Relaxed structures from a DFT study of interstitial Pt in GeSi (F-43m)

They can include metastable forms and reference structures, such as a clean host or a free molecule. Learned potentials proposed many of the starting structures, and made any amorphous part.

A periodic cell (Ge64PtSi64), relaxed in r2SCAN:
129
Lattice="-11.0936 0 11.0936 0 11.0936 11.0936 -11.0936 11.0936 0" pbc="T T T"
Ge -5.492 5.489 0.021
Ge -8.304 8.304 0.037
Ge -5.544 2.767 2.777
Ge -8.314 5.544 2.772
Ge -11.093 8.325 2.779
Ge -5.546 8.316 2.771
Ge -8.324 11.094 2.781
Si -4.16 4.161 4.158
Si -6.93 6.931 4.16
Si -9.708 9.708 4.17
Si -12.479 12.477 4.155
Ge -5.497 0.009 5.5
Ge -8.317 2.771 5.546
Ge -2.774 2.77 5.542
Ge -11.081 5.539 5.542
Ge -5.547 5.544 5.548
Ge -0.015 5.492 5.497
Ge -13.846 8.311 5.537
Ge -8.317 8.318 5.547
Ge -2.771 8.316 5.547
Ge -5.539 11.08 5.54
Ge -8.313 13.846 5.537
Ge -11.097 11.097 5.551
Si -6.934 4.159 6.934
Si -9.705 6.932 6.932
Si -4.16 6.931 6.932
Si -12.479 9.704 6.935
Si -6.931 9.705 6.932
Si -15.245 12.48 6.931
Si -9.705 12.48 6.936
Si -12.483 15.241 6.93
Ge -8.309 0.038 8.307
Ge -11.093 2.782 8.323
Ge -5.546 2.771 8.316
Ge -13.85 5.536 8.314
Ge -8.322 5.547 8.321
Ge -2.772 5.544 8.315
Ge -11.092 8.319 8.321
Ge -5.547 8.319 8.319
Ge -0.037 8.306 8.305
Ge -13.86 11.101 8.323
Ge -8.318 11.092 8.32
Ge -2.782 11.094 8.324
Ge -5.536 13.848 8.314
Ge -11.101 13.861 8.325
Ge -16.488 8.341 8.367
Ge -8.348 16.488 8.356
Si -9.712 4.17 9.713
Si -12.482 6.935 9.705
Si -6.933 6.933 9.705
Si -9.705 9.706 9.705
Si -4.169 9.708 9.709
Si -18.029 12.496 9.714
Si -12.478 12.478 9.71
Si -6.934 12.481 9.706
Si -15.248 15.248 9.697
Si -12.498 18.029 9.711
Si -15.232 9.765 9.761
Si -9.762 15.235 9.76
Ge -8.322 2.781 11.093
Ge -5.542 5.541 11.081
Ge -11.101 5.553 11.1
Ge -13.864 8.323 11.1
Ge -8.321 8.32 11.092
Ge -2.78 8.323 11.094
Ge -16.657 11.119 11.121
Ge -11.092 11.09 11.093
Ge -5.551 11.097 11.098
Ge -2.751 13.842 11.089
Ge -13.866 13.869 11.094
Ge -8.324 13.862 11.099
Ge -11.119 16.659 11.118
Si -12.479 4.152 12.48
Si -15.244 6.929 12.484
Si -9.705 6.936 12.481
Si -18.031 9.713 12.498
Si -12.481 9.707 12.479
Si -6.935 9.704 12.48
Si -20.795 12.462 12.461
Si -15.253 12.496 12.494
Si -9.709 12.48 12.478
Si -4.154 12.477 12.48
Si -6.929 15.24 12.485
Si -18.021 15.25 12.47
Si -12.494 15.256 12.494
Si -15.25 18.019 12.469
Si -9.711 18.028 12.498
Si -12.465 20.797 12.464
Ge -8.313 5.537 13.849
Ge -5.537 8.312 13.849
Ge -22.181 13.846 13.849
Ge -13.863 5.545 13.867
Ge -11.101 8.324 13.861
Ge -13.868 11.095 13.867
Ge -8.324 11.101 13.86
Ge -16.644 13.877 13.879
Ge -11.096 13.868 13.867
Ge -13.878 16.642 13.88
Ge -13.85 22.181 13.852
Si -12.48 6.93 15.248
Si -15.246 9.695 15.247
Si -9.764 9.766 15.23
Si -6.932 12.477 15.249
Si -20.783 15.224 15.227
Si -9.697 15.247 15.247
Si -18.025 18.024 15.22
Si -12.466 18.02 15.25
Si -15.228 20.78 15.23
Si -18.021 12.468 15.251
Si -12.497 12.496 15.253
Si -15.276 15.275 15.274
Ge -8.363 8.351 16.49
Ge -13.88 13.88 16.643
Ge -11.123 11.121 16.657
Ge -16.666 16.665 16.667
Si -12.498 9.714 18.031
Si -15.251 12.469 18.021
Si -9.715 12.497 18.029
Si -18.024 15.216 18.024
Si -12.471 15.25 18.023
Si -20.897 17.995 17.974
Si -15.218 18.023 18.024
Si -17.996 20.894 17.985
Pt -18.864 18.859 18.875
Si -12.459 12.459 20.794
Si -15.224 15.222 20.787
Si -20.759 20.757 20.759
Si -17.973 17.985 20.903
Ge -22.154 22.152 22.156

A periodic cell (Ge27PtSi27, charge +2), relaxed in r2SCAN:
55
Lattice="-8.3202 0 8.3202 0 8.3202 8.3202 -8.3202 8.3202 0" pbc="T T T"
Si -4.166 4.166 4.069
Si -6.957 6.93 4.086
Si -9.696 9.736 4.07
Ge -5.554 5.559 5.438
Ge -2.756 2.82 5.454
Ge -2.82 8.303 5.524
Ge -8.309 8.365 5.458
Si -6.856 4.058 6.752
Si -9.725 6.985 6.798
Si -12.411 9.679 6.788
Si -4.209 6.908 6.902
Si -6.953 9.729 6.882
Si -9.707 12.49 6.874
Ge -13.841 10.911 8.242
Ge -2.762 5.561 8.263
Ge -8.513 5.667 8.323
Ge -11.104 8.33 8.261
Ge -5.57 8.378 8.267
Ge -8.342 11.113 8.266
Pt -6.22 4.944 8.865
Si -9.758 4.134 9.644
Si -12.495 6.931 9.631
Si -9.742 9.729 9.638
Si -4.188 9.733 9.65
Si -12.411 12.416 9.599
Si -6.955 12.49 9.645
Si -6.987 7.075 9.691
Si -15.275 9.649 9.654
Si -9.716 15.257 9.65
Ge -8.308 2.8 11.006
Ge -11.115 5.564 11.024
Ge -13.881 8.299 11.036
Ge -2.769 8.367 11.006
Ge -5.577 11.118 11.035
Ge -8.341 13.873 11.028
Ge -8.429 8.388 11.119
Ge -11.131 11.084 11.095
Ge -5.611 5.643 11.198
Si -9.749 6.909 12.449
Si -12.516 9.672 12.442
Si -6.947 9.727 12.433
Si -9.726 12.494 12.417
Si -12.433 15.311 12.423
Si -15.269 12.458 12.457
Ge -8.331 5.557 13.818
Ge -5.572 8.335 13.803
Ge -13.876 11.092 13.825
Ge -8.405 11.086 13.823
Ge -11.118 13.878 13.809
Si -9.744 9.679 15.218
Si -12.502 12.489 15.194
Si -15.259 15.25 15.192
Ge -8.338 8.302 16.577
Ge -11.134 11.098 16.573
Ge -13.885 13.871 16.58

A periodic cell (Ge64PtSi64), relaxed in r2SCAN:
129
Lattice="-11.0936 0 11.0936 0 11.0936 11.0936 -11.0936 11.0936 0" pbc="T T T"
Ge -2.755 2.755 -0.001
Ge -5.494 5.489 0.021
Ge -8.301 8.306 0.034
Ge -5.542 2.766 2.775
Ge -8.314 5.541 2.774
Ge -11.091 8.321 2.779
Ge -5.541 8.316 2.773
Ge -8.32 11.097 2.779
Ge -11.091 13.849 2.755
Si -4.157 4.16 4.158
Si -6.931 6.934 4.158
Si -9.707 9.712 4.164
Si -12.477 12.477 4.156
Ge -8.313 2.772 5.542
Ge -11.088 5.542 5.545
Ge -5.544 5.546 5.544
Ge -0.014 5.491 5.496
Ge -13.842 8.315 5.542
Ge -8.319 8.32 5.546
Ge -2.772 8.316 5.542
Ge -16.591 11.092 5.499
Ge -8.314 13.844 5.538
Ge -13.866 13.861 5.544
Ge -11.093 11.096 5.553
Si -6.931 4.161 6.93
Si -9.704 6.934 6.931
Si -4.159 6.934 6.931
Si -12.479 9.713 6.94
Si -6.932 9.707 6.932
Si -15.249 12.479 6.928
Si -9.707 12.483 6.939
Si -12.483 15.244 6.929
Ge -8.309 0.035 8.308
Ge -11.096 2.777 8.322
Ge -5.542 2.773 8.314
Ge -13.843 5.536 8.316
Ge -8.318 5.547 8.318
Ge -2.773 5.541 8.314
Ge -11.09 8.32 8.319
Ge -5.546 8.32 8.319
Ge -0.033 8.31 8.302
Ge -13.861 11.107 8.325
Ge -8.32 11.091 8.32
Ge -2.778 11.097 8.322
Ge -5.537 13.844 8.315
Ge -11.098 13.867 8.325
Ge -16.473 8.344 8.383
Ge -8.352 16.479 8.363
Si -9.708 4.166 9.707
Si -12.479 6.941 9.707
Si -6.931 6.934 9.704
Si -9.707 9.708 9.706
Si -4.165 9.712 9.707
Si -18.031 12.503 9.707
Si -12.476 12.484 9.706
Si -6.939 12.483 9.707
Si -15.252 15.253 9.7
Si -12.499 18.035 9.703
Si -15.228 9.781 9.771
Si -9.773 15.243 9.771
Ge -8.323 2.778 11.095
Ge -5.544 5.543 11.088
Ge -11.094 5.551 11.094
Ge -13.865 8.325 11.098
Ge -8.319 8.32 11.09
Ge -2.778 8.322 11.091
Ge -16.664 11.127 11.124
Ge -11.093 11.093 11.093
Ge -5.553 11.096 11.094
Ge -13.866 13.869 11.092
Ge -8.325 13.868 11.097
Ge -11.127 16.671 11.126
Si -12.478 4.161 12.479
Si -15.245 6.93 12.48
Si -9.708 6.941 12.478
Si -18.03 9.712 12.501
Si -12.479 9.708 12.476
Si -6.94 9.713 12.478
Si -20.798 12.466 12.465
Si -15.253 12.499 12.495
Si -9.706 12.484 12.475
Si -4.155 12.476 12.478
Si -18.025 15.25 12.471
Si -6.929 15.242 12.485
Si -12.499 15.26 12.498
Si -15.251 18.028 12.471
Si -9.704 18.033 12.499
Si -12.462 20.794 12.463
Ge -8.316 5.538 13.844
Ge -5.541 8.316 13.843
Ge -13.847 22.179 13.848
Ge -13.865 5.547 13.867
Ge -11.102 8.325 13.862
Ge -13.866 11.092 13.865
Ge -8.325 11.108 13.86
Ge -16.639 13.883 13.88
Ge -11.092 13.87 13.865
Ge -13.883 16.646 13.882
Si -12.478 6.931 15.247
Si -9.775 9.782 15.223
Si -18.022 12.476 15.247
Si -20.782 15.226 15.226
Si -18.03 18.03 15.21
Si -15.224 20.778 15.225
Si -15.251 9.705 15.251
Si -12.496 12.5 15.251
Si -6.927 12.477 15.25
Si -15.282 15.287 15.281
Si -9.7 15.253 15.252
Si -12.471 18.026 15.251
Ge -8.38 8.354 16.472
Ge -16.637 11.09 16.638
Ge -13.88 13.882 16.638
Ge -11.125 11.127 16.663
Ge -16.676 16.677 16.675
Si -12.501 9.713 18.03
Si -15.247 12.476 18.022
Si -9.709 12.503 18.03
Si -18.026 15.212 18.027
Si -12.472 15.249 18.024
Si -20.897 18.006 17.966
Si -15.21 18.027 18.029
Si -18 20.891 17.99
Pt -18.807 18.798 18.811
Si -12.464 12.465 20.8
Si -15.226 15.227 20.783
Si -20.762 20.763 20.764
Si -17.967 17.995 20.9
Ge -22.156 22.155 22.158

A periodic cell (Ge27PtSi27), relaxed in r2SCAN:
55
Lattice="-8.3202 0 8.3202 0 8.3202 8.3202 -8.3202 8.3202 0" pbc="T T T"
Ge -5.583 8.317 2.745
Si -4.244 4.2 4.077
Si -6.972 6.91 4.089
Si -9.71 9.8 4.051
Ge -2.839 2.911 5.471
Ge -5.587 5.561 5.507
Ge -8.24 8.28 5.523
Pt -10.678 8.749 5.978
Si -6.929 4.17 6.923
Si -4.195 6.952 6.894
Si -6.949 9.721 6.904
Si -12.594 9.791 6.925
Si -9.744 12.517 6.897
Si -9.662 6.834 6.989
Ge -2.799 5.576 8.287
Ge -5.567 8.337 8.291
Ge -8.387 11.079 8.257
Ge -5.608 13.856 8.267
Ge -5.55 2.837 8.364
Ge -8.262 5.522 8.373
Ge -11.112 8.259 8.415
Si -7.001 12.474 9.644
Si -9.718 4.175 9.706
Si -12.562 6.906 9.677
Si -6.914 6.964 9.727
Si -15.266 9.735 9.693
Si -9.741 9.719 9.695
Si -4.192 9.733 9.663
Si -12.474 12.544 9.729
Si -9.737 15.285 9.664
Ge -2.778 8.372 11.033
Ge -5.606 11.097 11.037
Ge -8.376 13.859 11.037
Ge -8.276 2.843 11.082
Ge -11.136 5.56 11.053
Ge -8.353 8.335 11.073
Ge -11.117 11.096 11.081
Ge -13.817 13.946 11.142
Si -9.749 6.95 12.446
Si -6.981 9.73 12.446
Si -12.514 9.71 12.452
Si -15.232 12.546 12.485
Si -9.729 12.48 12.456
Si -12.413 15.355 12.548
Ge -8.355 5.574 13.842
Ge -11.119 8.335 13.842
Ge -13.884 11.098 13.847
Ge -5.615 8.367 13.859
Ge -8.336 11.113 13.855
Ge -11.085 13.835 13.879
Si -9.731 9.728 15.23
Si -12.507 12.48 15.233
Si -15.299 15.282 15.224
Ge -8.338 8.35 16.622
Ge -11.106 11.114 16.624

A periodic cell (Ge27PtSi27), relaxed in r2SCAN:
55
Lattice="-8.3202 0 8.3202 0 8.3202 8.3202 -8.3202 8.3202 0" pbc="T T T"
Ge -0.024 2.739 2.717
Ge -2.853 5.496 2.719
Ge -5.541 2.783 2.759
Si -6.941 6.934 4.145
Si -9.71 9.712 4.144
Si -4.158 4.148 4.165
Ge -5.527 0.013 5.541
Ge -5.562 5.531 5.528
Ge -8.336 8.311 5.525
Ge -2.867 8.343 5.535
Ge -11.077 11.092 5.539
Si -6.921 4.143 6.93
Si -9.707 6.934 6.929
Si -4.201 6.922 6.931
Si -12.458 9.715 6.93
Si -6.965 9.723 6.902
Si -9.697 12.5 6.907
Ge -2.894 10.991 8.199
Ge -8.364 5.473 8.27
Ge -2.766 5.555 8.289
Ge -11.08 8.316 8.316
Ge -5.612 8.307 8.289
Ge -13.845 11.091 8.315
Ge -8.332 11.102 8.303
Si -9.831 4.021 9.57
Si -6.948 6.943 9.721
Si -12.484 6.951 9.682
Si -15.247 9.706 9.671
Si -9.703 9.715 9.697
Si -4.216 9.67 9.687
Si -12.449 12.488 9.683
Si -6.937 12.488 9.692
Si -9.707 15.262 9.687
Pt -8.598 5.529 10.998
Ge -13.884 8.313 11.067
Ge -2.771 8.331 11.069
Ge -8.317 8.387 11.131
Ge -11.088 11.092 11.08
Ge -13.794 13.886 11.074
Ge -8.327 13.867 11.077
Si -12.522 9.736 12.438
Si -15.266 12.532 12.413
Si -9.758 7.021 12.518
Si -6.904 9.745 12.492
Si -9.706 12.484 12.471
Si -12.45 15.282 12.481
Ge -13.917 11.102 13.822
Ge -8.313 5.588 13.873
Ge -8.322 11.094 13.861
Ge -11.09 13.867 13.858
Si -9.722 9.68 15.199
Si -12.528 12.493 15.201
Si -15.234 15.284 15.248
Ge -8.329 8.325 16.617
Ge -13.874 13.876 16.628

A periodic cell (Ge27PtSi27, charge +1, atomic moments summing to 0.6 μB), relaxed in r2SCAN:
55
Lattice="-8.3202 0 8.3202 0 8.3202 8.3202 -8.3202 8.3202 0" pbc="T T T"
Pt -2.676 2.989 2.632
Si -6.936 6.95 4.114
Si -9.75 9.704 4.125
Si -4.17 4.177 4.177
Ge -8.3 2.768 5.534
Ge -5.528 5.617 5.515
Ge -8.305 8.356 5.5
Ge -8.31 13.849 5.54
Ge -11.116 11.076 5.592
Si -6.874 4.154 6.871
Si -4.122 6.947 6.924
Si -9.706 6.966 6.872
Si -12.497 9.668 6.948
Si -6.921 9.715 6.904
Si -9.693 12.466 6.924
Ge -8.187 5.676 8.183
Ge -11.028 2.808 8.257
Ge -5.547 2.769 8.309
Ge -11.076 8.314 8.311
Ge -5.516 8.355 8.284
Ge -8.305 11.086 8.306
Ge -11.087 13.847 8.301
Ge -8.313 16.608 8.311
Si -9.559 4.3 9.542
Si -12.483 6.931 9.681
Si -6.874 6.969 9.702
Si -15.259 9.69 9.675
Si -9.691 9.7 9.692
Si -4.124 9.687 9.716
Si -12.469 12.461 9.69
Si -6.915 12.464 9.687
Si -9.689 15.208 9.685
Ge -8.29 2.805 11.03
Ge -11.032 5.625 11.038
Ge -13.859 8.333 11.064
Ge -8.304 8.319 11.076
Ge -11.079 11.083 11.075
Ge -5.572 11.077 11.107
Ge -13.864 13.839 11.07
Ge -8.301 13.843 11.078
Ge -11.096 16.544 11.086
Si -9.671 6.931 12.483
Si -12.465 9.701 12.459
Si -6.928 9.668 12.491
Si -15.254 12.472 12.467
Si -9.689 12.459 12.463
Si -12.495 15.193 12.489
Ge -11.068 8.33 13.848
Ge -13.852 11.095 13.837
Ge -11.072 13.84 13.854
Ge -13.858 16.605 13.865
Si -9.67 9.684 15.241
Si -12.477 12.472 15.236
Si -15.247 15.228 15.248
Ge -13.852 13.852 16.628

A periodic cell (Ge27PtSi27, charge +2), relaxed in HSE06:
55
Lattice="-8.3202 0 8.3202 0 8.3202 8.3202 -8.3202 8.3202 0" pbc="T T T"
Ge -2.759 2.778 0.038
Ge -5.54 5.553 0.044
Ge -2.757 0.034 2.783
Ge -5.53 2.78 2.793
Ge -0.03 2.778 2.791
Ge -8.278 5.551 2.784
Ge -2.765 5.557 2.796
Ge -5.54 8.295 2.78
Si -4.151 4.175 4.171
Si -6.916 6.924 4.176
Si -9.717 9.723 4.179
Ge -8.351 8.289 5.52
Ge -5.539 0.036 5.567
Ge -8.283 2.778 5.568
Ge -2.765 2.8 5.556
Ge -5.526 5.556 5.559
Ge -5.631 11.145 5.755
Si -6.911 4.172 6.935
Si -9.727 6.901 6.911
Si -4.158 6.962 6.927
Si -12.462 9.723 6.925
Si -9.694 12.482 6.949
Si -6.98 9.605 6.96
Ge -5.528 2.777 8.294
Ge -8.341 5.522 8.3
Ge -2.716 5.668 8.326
Ge -11.121 8.286 8.288
Ge -5.527 8.318 8.348
Ge -8.313 11.105 8.327
Ge -16.597 8.37 8.37
Si -12.364 12.43 9.588
Si -9.709 4.172 9.729
Si -12.466 6.924 9.724
Si -6.976 6.923 9.663
Si -9.675 9.601 9.65
Si -4.159 9.718 9.726
Si -6.918 12.468 9.724
Si -15.205 9.753 9.757
Si -9.652 15.297 9.761
Ge -10.883 11.122 11.03
Ge -5.547 5.732 11.119
Ge -8.296 8.319 11.116
Pt -13.221 11.762 11.741
Si -9.719 6.968 12.483
Si -12.464 9.636 12.469
Si -6.917 9.718 12.484
Si -9.635 12.499 12.508
Si -12.442 15.312 12.524
Si -15.38 12.446 12.589
Ge -11.113 13.831 13.85
Ge -8.327 5.677 13.935
Ge -11.056 8.377 13.916
Si -9.666 9.742 15.298
Si -12.459 12.501 15.326
Si -15.204 15.3 15.313

A periodic cell (Ge27PtSi27, charge +1, net moment 1 μB), relaxed in HSE06:
55
Lattice="-8.3202 0 8.3202 0 8.3202 8.3202 -8.3202 8.3202 0" pbc="T T T"
Ge -5.523 5.521 0.022
Ge -2.686 0.016 2.685
Ge -8.293 5.529 2.767
Ge -5.538 8.279 2.763
Si -4.146 4.151 4.146
Si -6.922 6.916 4.162
Si -9.684 9.701 4.155
Ge -5.519 0.019 5.523
Ge -5.535 5.522 5.537
Ge -0.021 5.523 5.53
Ge -10.915 5.603 5.529
Ge -8.312 8.306 5.535
Ge -2.761 8.281 5.541
Ge -11.08 11.081 5.528
Ge -5.571 10.902 5.569
Si -6.922 4.152 6.923
Si -4.16 6.917 6.923
Si -12.466 9.71 6.915
Si -9.713 12.468 6.922
Si -9.685 6.98 6.997
Si -6.997 9.673 7.002
Ge -11.018 2.718 8.31
Ge -8.306 5.53 8.31
Ge -2.767 5.531 8.297
Ge -11.106 8.342 8.343
Ge -5.534 8.303 8.314
Ge -13.861 11.067 8.292
Ge -8.344 11.11 8.347
Si -9.694 4.155 9.694
Si -12.464 6.919 9.707
Si -6.993 6.982 9.685
Si -15.224 9.656 9.668
Si -9.734 9.736 9.736
Si -4.151 9.702 9.683
Si -12.474 12.454 9.658
Si -6.916 12.467 9.713
Si -9.661 15.21 9.664
Ge -5.527 5.604 10.918
Ge -8.305 2.721 11.016
Ge -11.08 5.526 11.084
Ge -8.34 8.34 11.108
Ge -11.124 11.112 11.126
Ge -5.525 11.077 11.083
Si -12.42 15.358 12.435
Si -9.705 6.92 12.467
Si -12.47 9.642 12.471
Si -6.913 9.708 12.468
Si -15.34 12.396 12.49
Si -9.654 12.454 12.473
Pt -13.249 13.257 13.253
Ge -8.291 11.066 13.863
Si -9.666 9.658 15.227
Si -15.197 15.198 15.201
Si -12.479 12.4 15.339
Ge -16.587 16.58 16.589

A periodic cell (Ge27PtSi27), relaxed in HSE06:
55
Lattice="-8.3202 0 8.3202 0 8.3202 8.3202 -8.3202 8.3202 0" pbc="T T T"
Ge -2.7 2.686 0.015
Ge -5.495 5.504 0.019
Ge -8.319 11.011 2.711
Ge -8.288 5.524 2.767
Ge -5.529 8.291 2.77
Si -4.145 4.149 4.145
Si -9.694 9.681 4.144
Si -6.922 6.927 4.162
Ge -5.508 0.01 5.504
Ge -5.534 5.528 5.535
Ge -0.016 5.512 5.501
Ge -8.307 8.314 5.548
Ge -2.766 8.293 5.533
Ge -11.08 11.071 5.524
Ge -10.936 5.538 5.603
Ge -5.558 10.949 5.579
Si -6.927 4.161 6.925
Si -4.162 6.93 6.923
Si -12.473 9.709 6.913
Si -9.708 12.474 6.907
Si -9.684 6.986 6.975
Si -6.975 9.703 6.974
Ge -8.317 5.542 8.311
Ge -2.767 5.528 8.291
Ge -11.102 8.34 8.338
Ge -5.547 8.317 8.309
Ge -13.857 11.077 8.296
Ge -8.34 11.112 8.339
Si -9.683 4.139 9.693
Si -12.463 6.923 9.71
Si -6.981 6.986 9.676
Si -15.223 9.657 9.663
Si -9.737 9.747 9.732
Si -4.138 9.675 9.702
Si -12.481 12.479 9.666
Si -6.905 12.469 9.709
Si -9.655 15.21 9.658
Ge -5.597 5.555 10.939
Ge -11.025 16.607 11.034
Ge -11.073 5.521 11.078
Ge -8.341 8.342 11.096
Ge -11.126 11.125 11.124
Ge -5.522 11.066 11.082
Si -15.334 12.439 12.395
Si -12.437 15.318 12.417
Si -9.707 6.927 12.466
Si -12.478 9.674 12.481
Si -6.918 9.708 12.471
Si -9.663 12.474 12.48
Pt -13.328 13.313 13.348
Ge -8.297 11.073 13.858
Si -9.659 9.654 15.231
Si -15.177 15.18 15.185
Si -12.387 12.422 15.346
Ge -16.572 16.564 16.579

A periodic cell (Ge27PtSi27, charge -1, net moment 1 μB), relaxed in HSE06:
55
Lattice="-8.3202 0 8.3202 0 8.3202 8.3202 -8.3202 8.3202 0" pbc="T T T"
Ge -5.504 5.488 0.05
Ge -8.311 11.017 2.708
Si -4.146 4.145 4.147
Si -9.688 9.685 4.134
Si -6.923 6.927 4.157
Ge -5.495 0.01 5.496
Ge -5.535 5.526 5.538
Ge -0.042 5.488 5.507
Ge -8.308 8.313 5.547
Ge -11.076 11.063 5.524
Ge -10.975 5.541 5.567
Ge -5.551 10.986 5.562
Si -6.926 4.152 6.928
Si -4.154 6.928 6.926
Si -12.475 9.71 6.914
Si -9.725 12.47 6.921
Si -9.687 6.963 6.953
Si -6.954 9.703 6.955
Ge -8.313 5.546 8.314
Ge -11.1 8.324 8.328
Ge -5.546 8.314 8.31
Ge -13.855 11.069 8.307
Ge -8.332 11.101 8.334
Ge -11.085 13.848 8.31
Si -9.643 15.239 9.646
Si -9.684 4.142 9.689
Si -12.471 6.925 9.716
Si -6.952 6.963 9.689
Si -15.238 9.646 9.651
Si -9.723 9.727 9.725
Si -4.134 9.685 9.689
Si -12.478 12.476 9.677
Si -6.92 12.469 9.726
Ge -5.568 5.539 10.975
Ge -11.01 16.62 11.011
Ge -11.073 5.522 11.077
Ge -13.851 8.303 11.089
Ge -8.325 8.323 11.102
Ge -11.112 11.109 11.116
Ge -5.522 11.062 11.078
Ge -8.307 13.847 11.089
Si -15.328 12.434 12.421
Si -12.419 15.333 12.413
Si -9.711 6.924 12.474
Si -12.481 9.682 12.486
Si -6.913 9.709 12.475
Si -9.673 12.477 12.48
Pt -13.462 13.483 13.465
Ge -11.083 8.302 13.855
Ge -8.304 11.069 13.856
Si -15.121 15.12 15.125
Si -9.647 9.648 15.242
Si -12.419 12.434 15.334
Ge -16.543 16.526 16.547
Ge -11.024 11.02 16.633

A periodic cell (Ge27PtSi27, charge +4), relaxed in HSE06:
55
Lattice="-8.3202 0 8.3202 0 8.3202 8.3202 -8.3202 8.3202 0" pbc="T T T"
Ge -2.768 2.769 0.04
Ge -2.78 0.041 2.763
Ge -5.554 2.801 2.779
Ge -0.037 2.773 2.756
Ge -2.789 5.551 2.768
Si -4.164 4.165 4.15
Si -6.918 6.932 4.16
Si -9.721 9.714 4.155
Ge -5.577 0.05 5.547
Ge -2.784 2.789 5.523
Ge -5.545 5.551 5.53
Ge -0.046 5.565 5.54
Ge -8.327 8.332 5.507
Ge -5.744 11.113 5.532
Ge -8.272 2.771 5.621
Ge -11.144 5.755 5.57
Ge -2.767 8.27 5.602
Si -6.912 4.189 6.94
Si -4.196 6.912 6.941
Si -12.477 9.722 6.903
Si -9.729 12.472 6.908
Si -9.621 6.944 6.993
Si -6.949 9.626 6.999
Ge -5.567 2.765 8.28
Ge -2.775 5.561 8.278
Ge -11.127 8.338 8.29
Ge -8.321 11.128 8.287
Ge -8.294 5.535 8.366
Ge -5.526 8.305 8.364
Si -12.581 12.562 9.601
Si -9.719 4.167 9.712
Si -12.456 6.911 9.675
Si -6.944 6.946 9.741
Si -15.288 9.731 9.671
Si -9.646 9.65 9.675
Si -4.177 9.722 9.721
Si -6.923 12.454 9.684
Si -9.759 15.278 9.672
Ge -11.096 11.183 10.777
Ge -13.899 8.335 10.998
Ge -8.337 13.921 11.008
Ge -5.561 5.56 11.119
Ge -8.325 8.328 11.149
Si -15.341 12.515 12.433
Si -12.529 15.329 12.439
Si -9.742 6.924 12.473
Si -6.937 9.739 12.473
Si -12.591 9.539 12.625
Si -9.541 12.565 12.607
Pt -11.711 11.722 13.042
Si -15.288 15.271 15.204
Si -9.731 9.713 15.252
Si -12.471 12.44 15.308
Ge -8.341 8.33 16.628
Ge -13.922 13.919 16.606

A periodic cell (Ge27PtSi27, charge -2), relaxed in HSE06:
55
Lattice="-8.3202 0 8.3202 0 8.3202 8.3202 -8.3202 8.3202 0" pbc="T T T"
Ge -5.526 5.492 0.091
Ge -11.019 8.316 2.704
Ge -2.765 5.537 2.771
Si -9.696 9.704 4.143
Si -4.16 4.153 4.161
Si -6.933 6.942 4.162
Ge -5.505 0.045 5.511
Ge -0.08 5.49 5.531
Ge -11.084 11.077 5.541
Ge -5.55 5.538 5.551
Ge -10.993 5.555 5.57
Ge -8.32 8.324 5.557
Ge -5.566 10.999 5.576
Si -6.939 4.158 6.94
Si -4.163 6.942 6.937
Si -12.493 9.74 6.93
Si -9.758 12.493 6.948
Si -9.7 6.971 6.958
Si -6.962 9.71 6.964
Ge -8.328 5.557 8.33
Ge -11.119 8.335 8.335
Ge -5.556 8.325 8.324
Ge -13.874 11.082 8.336
Ge -8.344 11.12 8.344
Ge -11.1 13.872 8.342
Si -9.699 4.152 9.704
Si -12.493 6.938 9.735
Si -6.958 6.97 9.703
Si -15.273 9.646 9.651
Si -9.729 9.736 9.733
Si -4.143 9.704 9.698
Si -12.492 12.492 9.695
Si -9.65 15.288 9.654
Si -6.946 12.491 9.759
Ge -5.571 5.553 10.997
Ge -16.626 11.035 11.046
Ge -13.866 8.328 11.096
Ge -8.333 8.333 11.123
Ge -11.122 11.113 11.126
Ge -5.538 11.072 11.086
Ge -8.339 13.871 11.104
Si -12.441 15.349 12.433
Si -9.729 6.937 12.497
Si -12.501 9.693 12.507
Si -6.926 9.735 12.495
Si -15.336 12.46 12.452
Si -9.69 12.492 12.493
Pt -13.508 13.542 13.513
Ge -11.09 8.326 13.872
Ge -8.332 11.079 13.874
Si -15.05 15.05 15.056
Si -9.646 9.647 15.276
Si -12.45 12.459 15.345
Ge -16.518 16.488 16.523
Ge -11.041 11.04 16.627

A periodic cell (Ge27PtSi27, charge +3, net moment 1 μB), relaxed in HSE06:
55
Lattice="-8.3202 0 8.3202 0 8.3202 8.3202 -8.3202 8.3202 0" pbc="T T T"
Ge -2.77 2.77 0.037
Ge -8.322 5.641 2.683
Ge -2.78 0.039 2.758
Ge -5.552 2.799 2.772
Ge -0.04 2.774 2.758
Ge -2.794 5.551 2.768
Si -4.168 4.17 4.153
Si -6.929 6.945 4.162
Si -9.725 9.718 4.159
Ge -5.565 0.04 5.544
Ge -2.791 2.781 5.529
Ge -5.554 5.551 5.527
Ge -0.045 5.556 5.544
Ge -11.096 5.744 5.528
Ge -8.34 8.324 5.519
Ge -8.281 2.773 5.571
Ge -2.768 8.279 5.574
Ge -5.767 11.117 5.577
Si -6.925 4.181 6.927
Si -4.184 6.915 6.926
Si -12.482 9.721 6.916
Si -9.727 12.467 6.914
Si -9.649 6.935 6.998
Si -6.958 9.606 7.005
Ge -5.563 2.775 8.286
Ge -13.922 5.631 8.297
Ge -2.778 5.555 8.277
Ge -11.122 8.333 8.302
Ge -8.327 11.115 8.307
Ge -8.294 5.529 8.355
Ge -5.516 8.29 8.362
Si -12.533 12.528 9.625
Si -9.722 4.174 9.712
Si -12.471 6.938 9.7
Si -6.926 6.923 9.738
Si -9.651 9.627 9.693
Si -15.296 9.743 9.666
Si -4.176 9.726 9.718
Si -6.933 12.468 9.688
Si -9.761 15.293 9.657
Ge -11.03 11.183 10.852
Ge -13.914 8.359 11.022
Ge -8.301 8.305 11.142
Ge -13.858 13.853 11.118
Si -15.336 12.511 12.441
Si -12.521 15.323 12.438
Si -9.731 6.92 12.469
Si -6.925 9.732 12.469
Si -9.575 12.503 12.488
Si -12.539 9.577 12.559
Pt -11.775 11.742 13.132
Si -9.74 9.736 15.226
Si -15.297 15.286 15.202
Si -12.511 12.447 15.345
Ge -8.351 8.35 16.608
